GaAl3N3Sb (Amm2)

This crystal was derived from GaAl3N3P (Amm2; itself made from AlN by substitution) by replacing P by Sb.

Method
r2SCAN: meta-GGA DFT (VASP), gave the structure
PBEsol: plane-wave DFT (VASP), relaxed for itself
PET-OMat-S: machine-learned potential, relaxed for itself

Computing times, on virtual CPUs of a shared AMD EPYC server
Method | k-points | One run
r2SCAN (VASP) | 12×7×7 | 8.2 min on 1 CPU
PBEsol (VASP) | 12×7×7 | 2.8 min on 1 CPU
rSCAN (VASP) | 12×7×7 | 9 min on 1 CPU
OFR2 (VASP) | 12×7×7 | 4.6 min on 1 CPU
HSE06 (VASP) | 12×6×6 | 35 min on 16 CPUs
PET-OMat-S | n/a | under 1 s on 1 CPU
One run is the wall time to compute the 8-atom cell from scratch, at fixed geometry with those k-points, plus any analysis of its bands, orbitals and charges, which differs between methods. HSE06 (VASP) takes its exact exchange from every second k-point along each axis.

A machine-learned potential finds that this structure, once disturbed, distorts and gains at least 160 meV per atom. The density of states is a broadened average over interpolated bands, and can be 20% or more from the value at the Fermi level itself.

Structure
The crystal is orthorhombic (Amm2). Its primitive cell in extended XYZ format, in Å:
8
Lattice="3.2273 0 0 0 3.5594 4.8973 0 -3.5594 4.8973" pbc="T T T"
N 0 -1.858 6.157
N 0 1.858 6.157
N 1.614 0 8.551
Al 0 0 9.768
Al 1.614 -1.446 7.135
Al 1.614 1.446 7.135
Sb 1.614 0 3.536
Ga 0 0 5.432

Stability
At 0 K, PET-OMat-S finds it unstable, with imaginary vibration in a supercell of 16 atoms (down to 70i cm⁻¹).

Properties
Method | Formation energy (eV/atom) | Volume per atom (Å³) | Bulk modulus (GPa) | Density of states at E_F (states/eV per atom)
r2SCAN | −0.548 | 14.06 | n/a | 0.14
PBEsol | −0.482 | 14.07 | n/a | 0.15
PET-OMat-S | −0.432 | 14.43 | 101 | n/a

It has no band gap in r2SCAN. It has none in HSE06 either.